Tetragonal LuCr4Al8 from first principles

The starting structure is Materials Project mp-1104319.

Method
VASP relaxed the atoms and the lattice in PBE, with PBE PAW potentials (Al, Cr_pv, Lu_3), a 520 eV cutoff, Gaussian smearing of 0.1 eV and 5×3×3 k-points along the computed cell's own vectors. The spins are collinear and spin–orbit coupling is left out, so no moment has an orbital part. An atom's moment is the part within a sphere round it, so the atoms' moments needn't add up to the cell's. In a test, such moments on V to Ni lay typically 0.2 to 0.4 μB from measured ordered moments. In a test, a search of spin orders like the one below ended with antiparallel spins for three in four known antiferromagnets, and with parallel ones for seven in eight ferromagnets.

Computing times, on virtual CPUs of a shared Intel Xeon server
Method | k-points | Work | Runs | Total CPU time
PBE (VASP) | 5×3×3 | 1 cell of 26 atoms, relaxed | 8 | 6.6 h
A total includes any relaxation, mostly from another method's geometry, and further runs for band edges, spin states, other properties or references, whose cells and meshes can differ.

The PBE formation energy is against the pure elements, each relaxed by the same method, and has no fitted corrections. In a test on known compounds, such values lay typically 0.05 eV per atom from measured enthalpies, and over 0.18 in one case of ten. It doesn't show whether the crystal is stable against other compounds.

Results
Net spin moment of the 26-atom cell: PBE gives 0.00 μB
Formation energy: PBE gives −0.207 eV/atom
Volume: PBE gives 15.32 Å³ per atom

In PBE the state given has antiparallel spins that cancel, and no gap or one of under 0.1 eV. Its spins started with sizes of 3 μB on Cr. The cell was doubled to hold this order. The crystal was first relaxed from a start with parallel spins, and two other patterns of signs were then tried at that geometry. The lower lay 4 meV per atom of Cr below the first state, so it was relaxed in its turn and is the one given. The first had parallel spins, with a net moment of 3.59 μB for this cell. So small a difference leaves the true order open. The relaxation kept the symmetry of the atoms and their starting spins. Any distortions of under 0.02 Å were then averaged out.

Structure
The crystal is tetragonal (I4/mmm). Its 26-atom cell in extended XYZ format, in Å:
26
Lattice="0 0 -5.0505 8.8809 0 0 0 -8.8809 0" pbc="T T T"
Al 0 -5.895 0
Al 0 -2.986 0
Al 5.895 0 0
Al 2.986 0 0
Al 4.44 -6.4 0
Al 0 -6.921 -2.525
Al 1.96 0 -2.525
Al 2.481 -4.44 0
Al 4.44 -1.454 -2.525
Al 4.44 -7.426 -2.525
Al 1.454 -4.44 -2.525
Al 7.426 -4.44 -2.525
Al 0 -1.96 -2.525
Al 4.44 -2.481 0
Al 6.4 -4.44 0
Al 6.921 0 -2.525
Cr 2.22 -6.661 -1.263
Cr 2.22 -6.661 -3.788
Cr 2.22 -2.22 -3.788
Cr 6.661 -6.661 -3.788
Cr 6.661 -2.22 -3.788
Cr 6.661 -2.22 -1.263
Cr 6.661 -6.661 -1.263
Cr 2.22 -2.22 -1.263
Lu 0 0 0
Lu 4.44 -4.44 -2.525

Spin moments in μB, in the same order of atoms:
PBE: 0.00 0.00 0.00 0.00 0.00 0.00 0.00 0.00 0.00 0.00 0.00 0.00 0.00 0.00 0.00 0.00 0.86 −0.86 0.86 0.86 −0.86 0.86 −0.86 −0.86 0.00 0.00